Relaxed structures: HfZr2C3

The outermost plane of C on both faces of a (10-10) film of HfZr2C3 was replaced by B, Si or Ge. The film has 24 atoms in its cell. They relaxed, at the in-plane lattice that an earlier step gave it.

A (10-10) film of HfZr2C3, about 11 Å thick ({211} on the underlying cubic axes), relaxed in PBEsol:
24
Lattice="3.2869 0 0 0 8.0507 0 0 0 23.4374" pbc="T T F"
Zr 0 2.716 6.671
C 0 6.899 6.743
C 1.643 3.878 7.384
Hf 1.643 8.012 7.551
Zr 0 5.41 8.33
C 0 1.376 8.374
C 1.643 6.729 9.322
Zr 1.643 2.687 9.4
Hf 0 0.006 10.336
C 0 4.037 10.293
C 1.643 1.31 11.244
Zr 1.643 5.372 11.209
Zr 0 2.678 12.229
C 0 6.741 12.194
C 1.643 4.014 13.145
Hf 1.643 8.044 13.101
Zr 0 5.364 14.037
C 0 1.322 14.115
Zr 1.643 2.641 15.107
C 1.643 6.675 15.064
Hf 0 0.038 15.887
C 0 4.173 16.054
C 1.643 1.152 16.695
Zr 1.643 5.335 16.767

A (10-10) film of HfZr2C3, about 11 Å thick ({211} on the underlying cubic axes), with B for the outermost C, relaxed in PBEsol:
24
Lattice="3.2869 0 0 0 8.0507 0 0 0 23.0962" pbc="T T F"
B 0 0.348 5.796
Zr 0 2.697 6.492
C 1.643 3.957 7.22
Hf 1.643 0.081 7.406
C 0 1.363 8.259
Zr 0 5.32 8.269
C 1.643 6.715 9.094
Zr 1.643 2.676 9.245
C 0 4.063 10.105
Hf 0 0.001 10.16
C 1.643 1.314 11.076
Zr 1.643 5.373 11.069
Zr 0 2.678 12.027
C 0 6.737 12.02
Hf 1.643 8.049 12.936
C 1.643 3.988 12.991
Zr 0 5.374 13.851
C 0 1.335 14.002
Zr 1.643 2.73 14.827
C 1.643 6.688 14.838
Hf 0 7.97 15.69
C 0 4.093 15.876
Zr 1.643 5.354 16.604
B 1.643 7.703 17.3

A (10-10) film of HfZr2C3, about 11 Å thick ({211} on the underlying cubic axes), with Si for the outermost C, relaxed in PBEsol:
24
Lattice="3.2869 0 0 0 8.0507 0 0 0 23.0962" pbc="T T F"
Si 0 6.91 5.624
Zr 0 2.668 6.492
C 1.643 3.888 7.223
Hf 1.643 0.043 7.434
C 0 1.337 8.231
Zr 0 5.327 8.233
C 1.643 6.717 9.108
Zr 1.643 2.68 9.245
C 0 4.053 10.1
Hf 0 0.001 10.163
C 1.643 1.314 11.078
Zr 1.643 5.374 11.063
Zr 0 2.677 12.034
C 0 6.737 12.018
Hf 1.643 8.05 12.933
C 1.643 3.998 12.997
Zr 0 5.371 13.851
C 0 1.334 13.988
Zr 1.643 2.724 14.864
C 1.643 6.713 14.865
Hf 0 8.007 15.662
C 0 4.163 15.874
Zr 1.643 5.383 16.604
Si 1.643 1.141 17.472

A (10-10) film of HfZr2C3, about 11 Å thick ({211} on the underlying cubic axes), with Ge for the outermost C, relaxed in PBEsol:
24
Lattice="3.2869 0 0 0 8.0507 0 0 0 23.0962" pbc="T T F"
Ge 0 0.236 5.112
Zr 0 2.698 6.459
C 1.643 3.93 7.226
Hf 1.643 0.089 7.429
C 0 1.338 8.263
Zr 0 5.307 8.27
C 1.643 6.716 9.078
Zr 1.643 2.679 9.24
C 0 4.057 10.104
Hf 0 0.009 10.159
C 1.643 1.315 11.088
Zr 1.643 5.375 11.077
Zr 0 2.676 12.02
C 0 6.735 12.009
Hf 1.643 8.042 12.937
C 1.643 3.994 12.992
Zr 0 5.372 13.856
C 0 1.335 14.018
Zr 1.643 2.743 14.826
C 1.643 6.713 14.833
Hf 0 7.962 15.668
C 0 4.12 15.87
Zr 1.643 5.353 16.638
Ge 1.643 7.815 17.984
